Computed properties of ScIn2B2N5 (R3m)

This crystal was built from ScIn2Ga2N5 (R3m; itself made from InN by substitution) by replacing Ga by B.

Method
The geometry is from HSE06 (VASP, 520 eV cutoff) under symmetry constraints. Values from r2SCAN (VASP) and the machine-learned potential PET-OMat-S follow a separate relaxation.

Computing times, on virtual CPUs of a shared AMD EPYC server
Method | k-points | One run
HSE06 (VASP) | 4×4×4 | 18 min on 16 CPUs
r2SCAN (VASP) | 10×10×10 | 3.3 min on 6 CPUs
PET-OMat-S | n/a | under 1 s on 1 CPU
One run is the wall time to compute the 10-atom cell from scratch, at fixed geometry with those k-points, plus any analysis of its bands, orbitals and charges, which differs between methods. Semilocal runs correct the energies, forces and stresses of HSE06 (VASP) for a coarse k-mesh, and a single run's time leaves them out.

A machine-learned potential finds that this structure, once disturbed, distorts and gains at least 448 meV per atom. The HSE06 k-mesh is coarse, which can put its gap about 0.1 eV off.

Structure
{"space_group": "R3m (No. 160, hexagonal axes)", "abc_angstrom": [3.15, 3.15, 39.505], "angles": [90, 90, 120], "sites": [["N", "3a", 0, 0, 0.049], ["N", "3a", 0, 0, 0.4336], ["N", "3a", 0, 0, 0.8407], ["N", "3a", 0, 0, 0.2527], ["N", "3a", 0, 0, 0.6653], ["Sc", "3a", 0, 0, 0.7894], ["B", "3a", 0, 0, 0.0115], ["B", "3a", 0, 0, 0.3965], ["In", "3a", 0, 0, 0.2001], ["In", "3a", 0, 0, 0.6114]]}

Properties
Property | HSE06 | r2SCAN | PET-OMat-S
Band gap (eV) | 1.78 | 0.99 | n/a
Formation energy (eV/atom) | −0.146 | −0.264 | −0.147
Volume per atom (Å³) | 11.32 | 11.47 | 11.65
Harmonic-mean electron mass (m_e) | n/a | 0.243 | n/a
Harmonic-mean hole mass (m_e) | n/a | 0.53 | n/a

In HSE06 the gap is nearly direct; the valence edge is mainly N p; the conduction edge is mainly N s and N p.

Stability
At 0 K, PET-OMat-S finds it unstable, with imaginary vibration at the zone centre (down to 162i cm⁻¹).